Relaxed structures: MgMo2O4

Hydrostatic pressure was applied to MgMo2O4. The atoms and the lattice relaxed at each pressure.

MgMo2O4 (Fd-3m), relaxed in r2SCAN (our DFT code):
{"group": "Fd-3m", "origin": 2, "cell": {"a": 8.523}, "sites": [["Mg", "8a", 0.125, 0.125, 0.125], ["Mo", "16d", 0, 0, 0.5], ["O", "32e", 0.0018, 0.0018, 0.7482]]}

MgMo2O4 (Fd-3m), relaxed in PBEsol (our DFT code):
{"group": "Fd-3m", "origin": 2, "cell": {"a": 8.488}, "sites": [["Mg", "8a", 0.125, 0.125, 0.125], ["Mo", "16d", 0, 0, 0.5], ["O", "32e", 0.0021, 0.0021, 0.7479]]}

MgMo2O4 (Fd-3m), relaxed in BLYP (VASP):
{"group": "Fd-3m", "origin": 2, "cell": {"a": 8.675}, "sites": [["Mg", "8a", 0.125, 0.125, 0.125], ["Mo", "16d", 0, 0, 0.5], ["O", "32e", 0.002, 0.002, 0.748]]}

MgMo2O4 (Fd-3m), relaxed in r2SCAN+SOC (our DFT code):
{"group": "Fd-3m", "origin": 2, "cell": {"a": 8.523}, "sites": [["Mg", "8a", 0.125, 0.125, 0.125], ["Mo", "16d", 0, 0, 0.5], ["O", "32e", 0.0018, 0.0018, 0.7482]]}

MgMo2O4 (Fd-3m), relaxed in MS-PBEl (VASP):
{"group": "Fd-3m", "origin": 2, "cell": {"a": 8.565}, "sites": [["Mg", "8a", 0.125, 0.125, 0.125], ["Mo", "16d", 0, 0, 0.5], ["O", "32e", 0.0019, 0.0019, 0.7481]]}

MgMo2O4 (Fd-3m), relaxed in HSE06 (our DFT code):
{"group": "Fd-3m", "origin": 2, "cell": {"a": 8.478}, "sites": [["Mg", "8a", 0.125, 0.125, 0.125], ["Mo", "16d", 0, 0, 0.5], ["O", "32e", 0.0021, 0.0021, 0.7479]]}

MgMo2O4 (Fd-3m), relaxed in LDA (SIESTA):
{"group": "Fd-3m", "origin": 2, "cell": {"a": 8.455}, "sites": [["Mg", "8a", 0.125, 0.125, 0.125], ["Mo", "16d", 0, 0, 0.5], ["O", "32e", 0.0025, 0.0025, 0.7475]]}

MgMo2O4 (Fd-3m), at 3 GPa, relaxed in r2SCAN (our DFT code):
{"group": "Fd-3m", "origin": 2, "cell": {"a": 8.484}, "sites": [["Mg", "8a", 0.125, 0.125, 0.125], ["Mo", "16d", 0, 0, 0.5], ["O", "32e", 0.0016, 0.0016, 0.7484]]}

MgMo2O4 (Fd-3m), at 3 GPa, relaxed in PBEsol (our DFT code):
{"group": "Fd-3m", "origin": 2, "cell": {"a": 8.45}, "sites": [["Mg", "8a", 0.125, 0.125, 0.125], ["Mo", "16d", 0, 0, 0.5], ["O", "32e", 0.0018, 0.0018, 0.7482]]}

MgMo2O4 (Fd-3m), at 3 GPa, relaxed in BLYP (VASP):
{"group": "Fd-3m", "origin": 2, "cell": {"a": 8.63}, "sites": [["Mg", "8a", 0.125, 0.125, 0.125], ["Mo", "16d", 0, 0, 0.5], ["O", "32e", 0.0018, 0.0018, 0.7482]]}

MgMo2O4 (Fd-3m), at 3 GPa, relaxed in r2SCAN+SOC (our DFT code):
{"group": "Fd-3m", "origin": 2, "cell": {"a": 8.484}, "sites": [["Mg", "8a", 0.125, 0.125, 0.125], ["Mo", "16d", 0, 0, 0.5], ["O", "32e", 0.0016, 0.0016, 0.7484]]}

MgMo2O4 (Fd-3m), at 3 GPa, relaxed in MS-PBEl (VASP):
{"group": "Fd-3m", "origin": 2, "cell": {"a": 8.525}, "sites": [["Mg", "8a", 0.125, 0.125, 0.125], ["Mo", "16d", 0, 0, 0.5], ["O", "32e", 0.0017, 0.0017, 0.7483]]}

MgMo2O4 (Fd-3m), at 3 GPa, relaxed in HSE06 (our DFT code):
{"group": "Fd-3m", "origin": 2, "cell": {"a": 8.442}, "sites": [["Mg", "8a", 0.125, 0.125, 0.125], ["Mo", "16d", 0, 0, 0.5], ["O", "32e", 0.0019, 0.0019, 0.7481]]}

MgMo2O4 (Fd-3m), at 6 GPa, relaxed in r2SCAN (our DFT code):
{"group": "Fd-3m", "origin": 2, "cell": {"a": 8.448}, "sites": [["Mg", "8a", 0.125, 0.125, 0.125], ["Mo", "16d", 0, 0, 0.5], ["O", "32e", 0.0014, 0.0014, 0.7486]]}

MgMo2O4 (Fd-3m), at 6 GPa, relaxed in PBEsol (our DFT code):
{"group": "Fd-3m", "origin": 2, "cell": {"a": 8.415}, "sites": [["Mg", "8a", 0.125, 0.125, 0.125], ["Mo", "16d", 0, 0, 0.5], ["O", "32e", 0.0016, 0.0016, 0.7484]]}

MgMo2O4 (Fd-3m), at 6 GPa, relaxed in BLYP (VASP):
{"group": "Fd-3m", "origin": 2, "cell": {"a": 8.588}, "sites": [["Mg", "8a", 0.125, 0.125, 0.125], ["Mo", "16d", 0, 0, 0.5], ["O", "32e", 0.0015, 0.0015, 0.7485]]}

MgMo2O4 (Fd-3m), at 6 GPa, relaxed in r2SCAN+SOC (our DFT code):
{"group": "Fd-3m", "origin": 2, "cell": {"a": 8.448}, "sites": [["Mg", "8a", 0.125, 0.125, 0.125], ["Mo", "16d", 0, 0, 0.5], ["O", "32e", 0.0014, 0.0014, 0.7486]]}

MgMo2O4 (Fd-3m), at 6 GPa, relaxed in MS-PBEl (VASP):
{"group": "Fd-3m", "origin": 2, "cell": {"a": 8.488}, "sites": [["Mg", "8a", 0.125, 0.125, 0.125], ["Mo", "16d", 0, 0, 0.5], ["O", "32e", 0.0015, 0.0015, 0.7485]]}

MgMo2O4 (Fd-3m), at 6 GPa, relaxed in HSE06 (our DFT code):
{"group": "Fd-3m", "origin": 2, "cell": {"a": 8.407}, "sites": [["Mg", "8a", 0.125, 0.125, 0.125], ["Mo", "16d", 0, 0, 0.5], ["O", "32e", 0.0017, 0.0017, 0.7483]]}

MgMo2O4 (Fd-3m), at 9 GPa, relaxed in r2SCAN (our DFT code):
{"group": "Fd-3m", "origin": 2, "cell": {"a": 8.414}, "sites": [["Mg", "8a", 0.125, 0.125, 0.125], ["Mo", "16d", 0, 0, 0.5], ["O", "32e", 0.0011, 0.0011, 0.7489]]}

MgMo2O4 (Fd-3m), at 9 GPa, relaxed in PBEsol (our DFT code):
{"group": "Fd-3m", "origin": 2, "cell": {"a": 8.381}, "sites": [["Mg", "8a", 0.125, 0.125, 0.125], ["Mo", "16d", 0, 0, 0.5], ["O", "32e", 0.0014, 0.0014, 0.7486]]}

MgMo2O4 (Fd-3m), at 9 GPa, relaxed in BLYP (VASP):
{"group": "Fd-3m", "origin": 2, "cell": {"a": 8.549}, "sites": [["Mg", "8a", 0.125, 0.125, 0.125], ["Mo", "16d", 0, 0, 0.5], ["O", "32e", 0.0013, 0.0013, 0.7487]]}

MgMo2O4 (Fd-3m), at 9 GPa, relaxed in r2SCAN+SOC (our DFT code):
{"group": "Fd-3m", "origin": 2, "cell": {"a": 8.414}, "sites": [["Mg", "8a", 0.125, 0.125, 0.125], ["Mo", "16d", 0, 0, 0.5], ["O", "32e", 0.0012, 0.0012, 0.7488]]}

MgMo2O4 (Fd-3m), at 9 GPa, relaxed in MS-PBEl (VASP):
{"group": "Fd-3m", "origin": 2, "cell": {"a": 8.452}, "sites": [["Mg", "8a", 0.125, 0.125, 0.125], ["Mo", "16d", 0, 0, 0.5], ["O", "32e", 0.0013, 0.0013, 0.7487]]}

MgMo2O4 (Fd-3m), at 9 GPa, relaxed in HSE06 (our DFT code):
{"group": "Fd-3m", "origin": 2, "cell": {"a": 8.374}, "sites": [["Mg", "8a", 0.125, 0.125, 0.125], ["Mo", "16d", 0, 0, 0.5], ["O", "32e", 0.0015, 0.0015, 0.7485]]}

MgMo2O4 (Fd-3m), at 12 GPa, relaxed in r2SCAN (our DFT code):
{"group": "Fd-3m", "origin": 2, "cell": {"a": 8.382}, "sites": [["Mg", "8a", 0.125, 0.125, 0.125], ["Mo", "16d", 0, 0, 0.5], ["O", "32e", 0.001, 0.001, 0.749]]}

MgMo2O4 (Fd-3m), at 12 GPa, relaxed in PBEsol (our DFT code):
{"group": "Fd-3m", "origin": 2, "cell": {"a": 8.349}, "sites": [["Mg", "8a", 0.125, 0.125, 0.125], ["Mo", "16d", 0, 0, 0.5], ["O", "32e", 0.0013, 0.0013, 0.7488]]}

MgMo2O4 (Fd-3m), at 12 GPa, relaxed in BLYP (VASP):
{"group": "Fd-3m", "origin": 2, "cell": {"a": 8.513}, "sites": [["Mg", "8a", 0.125, 0.125, 0.125], ["Mo", "16d", 0, 0, 0.5], ["O", "32e", 0.0011, 0.0011, 0.7489]]}

MgMo2O4 (Fd-3m), at 12 GPa, relaxed in r2SCAN+SOC (our DFT code):
{"group": "Fd-3m", "origin": 2, "cell": {"a": 8.382}, "sites": [["Mg", "8a", 0.125, 0.125, 0.125], ["Mo", "16d", 0, 0, 0.5], ["O", "32e", 0.001, 0.001, 0.749]]}

MgMo2O4 (Fd-3m), at 12 GPa, relaxed in MS-PBEl (VASP):
{"group": "Fd-3m", "origin": 2, "cell": {"a": 8.419}, "sites": [["Mg", "8a", 0.125, 0.125, 0.125], ["Mo", "16d", 0, 0, 0.5], ["O", "32e", 0.0011, 0.0011, 0.7489]]}

MgMo2O4 (Fd-3m), at 12 GPa, relaxed in HSE06 (our DFT code):
{"group": "Fd-3m", "origin": 2, "cell": {"a": 8.343}, "sites": [["Mg", "8a", 0.125, 0.125, 0.125], ["Mo", "16d", 0, 0, 0.5], ["O", "32e", 0.0013, 0.0013, 0.7487]]}

MgMo2O4 (Fd-3m), at 12 GPa, relaxed in LDA (SIESTA):
{"group": "Fd-3m", "origin": 2, "cell": {"a": 8.323}, "sites": [["Mg", "8a", 0.125, 0.125, 0.125], ["Mo", "16d", 0, 0, 0.5], ["O", "32e", 0.0016, 0.0016, 0.7484]]}
